Relaxed structures: In7GaP5As3

One point defect at a time was put into In7GaP5As3: P vacancy (site 2 of 5); P vacancy (site 3 of 5). The perfect cell has 48 atoms. Its lattice was held, and the atoms relaxed.

In7GaP5As3 (P3m1), relaxed in r2SCAN+rVV10:
{"group": "P3m1", "cell": {"a": 4.165, "c": 27.427}, "sites": [["As", "1a", 0, 0, 0.0352], ["As", "1a", 0, 0, 0.7803], ["As", "1b", "1/3", "2/3", 0.4006], ["Ga", "1a", 0, 0, 0.3726], ["In", "1a", 0, 0, 0.131], ["In", "1a", 0, 0, 0.6212], ["In", "1a", 0, 0, 0.8761], ["In", "1b", "1/3", "2/3", 0], ["In", "1b", "1/3", "2/3", 0.2551], ["In", "1b", "1/3", "2/3", 0.497], ["In", "1b", "1/3", "2/3", 0.7452], ["P", "1a", 0, 0, 0.2862], ["P", "1a", 0, 0, 0.5281], ["P", "1b", "1/3", "2/3", 0.162], ["P", "1b", "1/3", "2/3", 0.6523], ["P", "1b", "1/3", "2/3", 0.9071]]}

A neutral P vacancy (site 2 of 5) in In7GaP5As3 (P3m1), 48-atom cell, spin-polarized, relaxed in r2SCAN:
{"group": "P31m", "cell": {"a": 7.243, "c": 27.524}, "sites": [["As", "1a", 0, 0, 0.2204], ["As", "1a", 0, 0, 0.9648], ["As", "2b", "1/3", "2/3", 0.2236], ["As", "2b", "1/3", "2/3", 0.9648], ["As", "3c", 0, 0.6736, 0.5954], ["Ga", "1a", 0, 0, 0.6269], ["Ga", "2b", "1/3", "2/3", 0.6223], ["In", "1a", 0, 0, 0.1243], ["In", "1a", 0, 0, 0.3928], ["In", "1a", 0, 0, 0.8679], ["In", "2b", "1/3", "2/3", 0.1267], ["In", "2b", "1/3", "2/3", 0.3802], ["In", "2b", "1/3", "2/3", 0.8683], ["In", "3c", 0, 0.6644, 0.7427], ["In", "3c", 0, 0.6662, 0.0006], ["In", "3c", 0, 0.672, 0.2583], ["In", "3c", 0, 0.694, 0.4975], ["P", "1a", 0, 0, 0.713], ["P", "2b", "1/3", "2/3", 0.4726], ["P", "2b", "1/3", "2/3", 0.7098], ["P", "3c", 0, 0.6652, 0.0942], ["P", "3c", 0, 0.6659, 0.8365], ["P", "3c", 0, 0.6751, 0.352]]}

A neutral P vacancy (site 2 of 5) in In7GaP5As3 (P3m1), 48-atom cell, spin-polarized, relaxed in PBEsol (doubtful):
{"group": "P31m", "cell": {"a": 7.212, "c": 27.396}, "sites": [["As", "1a", 0, 0, 0.0352], ["As", "1a", 0, 0, 0.7799], ["As", "2b", "1/3", "2/3", 0.0353], ["As", "2b", "1/3", "2/3", 0.7756], ["As", "3c", 0, 0.3257, 0.4051], ["Ga", "1a", 0, 0, 0.3731], ["Ga", "2b", "1/3", "2/3", 0.3785], ["In", "1a", 0, 0, 0.1324], ["In", "1a", 0, 0, 0.6039], ["In", "1a", 0, 0, 0.8761], ["In", "2b", "1/3", "2/3", 0.1319], ["In", "2b", "1/3", "2/3", 0.6205], ["In", "2b", "1/3", "2/3", 0.8729], ["In", "3c", 0, 0.3074, 0.5029], ["In", "3c", 0, 0.3266, 0.741], ["In", "3c", 0, 0.3339, 0.9992], ["In", "3c", 0, 0.3361, 0.2576], ["P", "1a", 0, 0, 0.2869], ["P", "2b", "1/3", "2/3", 0.2908], ["P", "2b", "1/3", "2/3", 0.528], ["P", "3c", 0, 0.322, 0.6473], ["P", "3c", 0, 0.3342, 0.1637], ["P", "3c", 0, 0.3354, 0.9055]]}

A neutral P vacancy (site 2 of 5) in In7GaP5As3 (P3m1), 48-atom cell, spin-polarized, relaxed in r2SCAN+rVV10:
{"group": "P31m", "cell": {"a": 7.214, "c": 27.427}, "sites": [["As", "1a", 0, 0, 0.0352], ["As", "1a", 0, 0, 0.7798], ["As", "2b", "1/3", "2/3", 0.0353], ["As", "2b", "1/3", "2/3", 0.7759], ["As", "3c", 0, 0.3258, 0.4054], ["Ga", "1a", 0, 0, 0.3732], ["Ga", "2b", "1/3", "2/3", 0.3783], ["In", "1a", 0, 0, 0.1321], ["In", "1a", 0, 0, 0.6048], ["In", "1a", 0, 0, 0.8758], ["In", "2b", "1/3", "2/3", 0.1317], ["In", "2b", "1/3", "2/3", 0.6198], ["In", "2b", "1/3", "2/3", 0.8728], ["In", "3c", 0, 0.3029, 0.5034], ["In", "3c", 0, 0.3271, 0.7412], ["In", "3c", 0, 0.3339, 0.9993], ["In", "3c", 0, 0.3359, 0.2575], ["P", "1a", 0, 0, 0.2871], ["P", "2b", "1/3", "2/3", 0.2907], ["P", "2b", "1/3", "2/3", 0.5273], ["P", "3c", 0, 0.323, 0.6475], ["P", "3c", 0, 0.3342, 0.1637], ["P", "3c", 0, 0.3352, 0.9056]]}

A neutral P vacancy (site 3 of 5) in In7GaP5As3 (P3m1), 48-atom cell, spin-polarized, relaxed in r2SCAN:
{"group": "P31m", "cell": {"a": 7.243, "c": 27.524}, "sites": [["As", "1a", 0, 0, 0.5982], ["As", "2b", "1/3", "2/3", 0.5951], ["As", "3c", 0, 0.314, 0.2252], ["As", "3c", 0, 0.336, 0.9666], ["Ga", "3c", 0, 0.3353, 0.625], ["In", "1a", 0, 0, 0.0002], ["In", "1a", 0, 0, 0.2782], ["In", "1a", 0, 0, 0.5022], ["In", "1a", 0, 0, 0.7439], ["In", "2b", "1/3", "2/3", 0.0037], ["In", "2b", "1/3", "2/3", 0.2537], ["In", "2b", "1/3", "2/3", 0.4968], ["In", "2b", "1/3", "2/3", 0.7441], ["In", "3c", 0, 0.3127, 0.3721], ["In", "3c", 0, 0.3263, 0.1283], ["In", "3c", 0, 0.3341, 0.8699], ["P", "1a", 0, 0, 0.0933], ["P", "1a", 0, 0, 0.8381], ["P", "2b", "1/3", "2/3", 0.0978], ["P", "2b", "1/3", "2/3", 0.3464], ["P", "2b", "1/3", "2/3", 0.8378], ["P", "3c", 0, 0.3262, 0.4666], ["P", "3c", 0, 0.334, 0.712]]}

A neutral P vacancy (site 3 of 5) in In7GaP5As3 (P3m1), 48-atom cell, spin-polarized, relaxed in PBEsol (doubtful):
{"group": "P31m", "cell": {"a": 7.212, "c": 27.396}, "sites": [["As", "1a", 0, 0, 0.4018], ["As", "2b", "1/3", "2/3", 0.4052], ["As", "3c", 0, 0.6631, 0.0333], ["As", "3c", 0, 0.6911, 0.7742], ["Ga", "3c", 0, 0.6645, 0.3754], ["In", "1a", 0, 0, 0.0002], ["In", "1a", 0, 0, 0.2562], ["In", "1a", 0, 0, 0.4977], ["In", "1a", 0, 0, 0.7178], ["In", "2b", "1/3", "2/3", 0.256], ["In", "2b", "1/3", "2/3", 0.5035], ["In", "2b", "1/3", "2/3", 0.7472], ["In", "2b", "1/3", "2/3", 0.9956], ["In", "3c", 0, 0.6656, 0.1302], ["In", "3c", 0, 0.6752, 0.8714], ["In", "3c", 0, 0.6853, 0.6281], ["P", "1a", 0, 0, 0.1619], ["P", "1a", 0, 0, 0.9071], ["P", "2b", "1/3", "2/3", 0.1622], ["P", "2b", "1/3", "2/3", 0.6545], ["P", "2b", "1/3", "2/3", 0.9013], ["P", "3c", 0, 0.666, 0.2881], ["P", "3c", 0, 0.6742, 0.5339]]}

A neutral P vacancy (site 3 of 5) in In7GaP5As3 (P3m1), 48-atom cell, spin-polarized, relaxed in r2SCAN+rVV10:
{"group": "P31m", "cell": {"a": 7.214, "c": 27.427}, "sites": [["As", "1a", 0, 0, 0.4018], ["As", "2b", "1/3", "2/3", 0.4053], ["As", "3c", 0, 0.6635, 0.0334], ["As", "3c", 0, 0.6881, 0.7744], ["Ga", "3c", 0, 0.6644, 0.3753], ["In", "1a", 0, 0, 0.2561], ["In", "1a", 0, 0, 0.4976], ["In", "1a", 0, 0, 0.72], ["In", "1a", 0, 0, 0.9999], ["In", "2b", "1/3", "2/3", 0.256], ["In", "2b", "1/3", "2/3", 0.5036], ["In", "2b", "1/3", "2/3", 0.7464], ["In", "2b", "1/3", "2/3", 0.9958], ["In", "3c", 0, 0.6658, 0.13], ["In", "3c", 0, 0.6744, 0.8713], ["In", "3c", 0, 0.6897, 0.6283], ["P", "1a", 0, 0, 0.1619], ["P", "1a", 0, 0, 0.9068], ["P", "2b", "1/3", "2/3", 0.1622], ["P", "2b", "1/3", "2/3", 0.6536], ["P", "2b", "1/3", "2/3", 0.9017], ["P", "3c", 0, 0.6659, 0.2882], ["P", "3c", 0, 0.6744, 0.5338]]}
